La2CuPS5 (Ima2)

This crystal was modelled from La2CuSbS5 (Ima2) by replacing Sb by P.

We optimised the atoms and lattice with plane-wave HSE06 in our DFT code, keeping the symmetry. For comparison we relaxed it with r2SCAN (our DFT code) and the machine-learned potential PET-OMat-S.

Computing times, on virtual CPUs of a shared Intel Xeon server
Method | k-points | One run
HSE06 (our DFT code) | 2×2×2 | 4.2 min on 1 CPU
r2SCAN (our DFT code) | 4×4×4 | 4.3 min on 2 CPUs
HISS (our DFT code) | 2×2×2 | 4.3 min on 2 CPUs
G0W0@PBE (VASP) | 2×2×2 | not given
PET-OMat-S | n/a | under 1 s on 1 CPU
One run is the wall time to compute the 18-atom cell from scratch, at fixed geometry with those k-points, plus any analysis of its bands, orbitals and charges, which differs between methods. Semilocal runs correct the energies, forces and stresses of HSE06 (our DFT code) and HISS (our DFT code) for a coarse k-mesh, and a single run's time leaves them out.

A machine-learned potential finds that this structure, once disturbed, distorts and gains at least 13 meV per atom. The formation energy's elemental references include orthorhombic P and the S8 molecule. The HSE06 k-mesh is coarse, which can put its gap about 0.05 eV off.

The crystal is orthorhombic (Ima2). Its primitive cell in POSCAR format:
La2CuPS5
1.0
-6.4984 3.7534 3.8478
6.4984 -3.7534 3.8478
6.4984 3.7534 -3.8478
S Cu P La
10 2 2 4
Direct
0.0082 0.7707 0.7375
0.0332 0.2707 0.2625
0.505 0.2898 0.44
0.8498 0.065 0.56
0.505 0.565 0.7152
0.8498 0.7898 0.2848
0.1363 0.437 0.9053
0.5317 0.231 0.0947
0.1363 0.731 0.1994
0.5317 0.937 0.8006
0.4593 0.4593 0
0.4593 0.9593 0.5
0.0597 0.9882 0.5715
0.4167 0.4882 0.4285
0.0107 0.0107 0
0.0107 0.5107 0.5
0.477 0.8544 0.1226
0.7318 0.3544 0.8774

P has 3 S at 2.09 to 2.16 Å.

Method | Band gap (eV) | Formation energy (eV/atom) | Volume per atom (Å³) | Highest TO phonon at Γ (cm⁻¹)
HSE06 | 2.64 | −1.465 | 20.86 | 496
r2SCAN | 1.84 | −1.527 | 20.96 | 477
PET-OMat-S | n/a | −1.293 | 21.05 | 457

In HSE06 the gap is indirect.

At 0 K, HSE06 finds it unstable, with imaginary vibration at the zone centre (down to 53i cm⁻¹).